Relaxed structures: AgGaO2

In AgGaO2, one Ag atom in 7 was replaced by Li, Al or V. All runs used one cell of 28 atoms, in which the atoms and the lattice relaxed.

Li substituting for Ag in AgGaO2 (R-3m), 1 in 7, relaxed in r2SCAN:
{"group": "R-3", "cell": {"a": 7.897, "c": 18.396}, "sites": [["Ag", "18f", 0.0451, 0.2358, 0.667], ["Ga", "3b", 0, 0, 0.5], ["Ga", "18f", 0.0476, 0.2352, 0.1638], ["Li", "3a", 0, 0, 0], ["O", "6c", 0, 0, 0.1066], ["O", "18f", 0.0459, 0.2378, 0.5541], ["O", "18f", 0.0474, 0.2361, 0.78]]}

Li substituting for Ag in AgGaO2 (R-3m), 1 in 7, relaxed in PBEsol:
{"group": "R-3", "cell": {"a": 7.905, "c": 18.312}, "sites": [["Ag", "18f", 0.0439, 0.2345, 0.6669], ["Ga", "3b", 0, 0, 0.5], ["Ga", "18f", 0.0476, 0.235, 0.1639], ["Li", "3a", 0, 0, 0], ["O", "6c", 0, 0, 0.1068], ["O", "18f", 0.0455, 0.2378, 0.5545], ["O", "18f", 0.0476, 0.2367, 0.7793]]}

Al substituting for Ag in AgGaO2 (R-3m), 1 in 7, relaxed in r2SCAN:
{"group": "R-3", "cell": {"a": 7.892, "c": 18.583}, "sites": [["Ag", "18f", 0.0526, 0.8094, 0.6677], ["Al", "3a", 0, 0, 0], ["Ga", "3b", 0, 0, 0.5], ["Ga", "18f", 0.0475, 0.8082, 0.1649], ["O", "6c", 0, 0, 0.1022], ["O", "18f", 0.0456, 0.8134, 0.7818], ["O", "18f", 0.0476, 0.81, 0.554]]}

Al substituting for Ag in AgGaO2 (R-3m), 1 in 7, relaxed in PBEsol:
{"group": "R-3", "cell": {"a": 7.894, "c": 18.501}, "sites": [["Ag", "18f", 0.0518, 0.8091, 0.6675], ["Al", "3a", 0, 0, 0], ["Ga", "3b", 0, 0, 0.5], ["Ga", "18f", 0.0476, 0.8087, 0.1651], ["O", "6c", 0, 0, 0.1031], ["O", "18f", 0.0461, 0.8128, 0.7808], ["O", "18f", 0.0475, 0.8096, 0.5545]]}

V substituting for Ag in AgGaO2 (R-3m), 1 in 7, spin-polarized, relaxed in r2SCAN:
{"group": "R-3", "cell": {"a": 7.908, "c": 18.657}, "sites": [["Ag", "18f", 0.0512, 0.2403, 0.6681], ["Ga", "3b", 0, 0, 0.5], ["Ga", "18f", 0.0474, 0.2421, 0.1657], ["O", "6c", 0, 0, 0.1009], ["O", "18f", 0.0446, 0.2303, 0.7829], ["O", "18f", 0.0491, 0.2376, 0.5539], ["V", "3a", 0, 0, 0]]}

V substituting for Ag in AgGaO2 (R-3m), 1 in 7, spin-polarized, relaxed in PBEsol:
{"group": "R-3", "cell": {"a": 7.907, "c": 18.568}, "sites": [["Ag", "18f", 0.0526, 0.2417, 0.6681], ["Ga", "3b", 0, 0, 0.5], ["Ga", "18f", 0.0474, 0.2426, 0.166], ["O", "6c", 0, 0, 0.0997], ["O", "18f", 0.0446, 0.2301, 0.7824], ["O", "18f", 0.0495, 0.2378, 0.5544], ["V", "3a", 0, 0, 0]]}
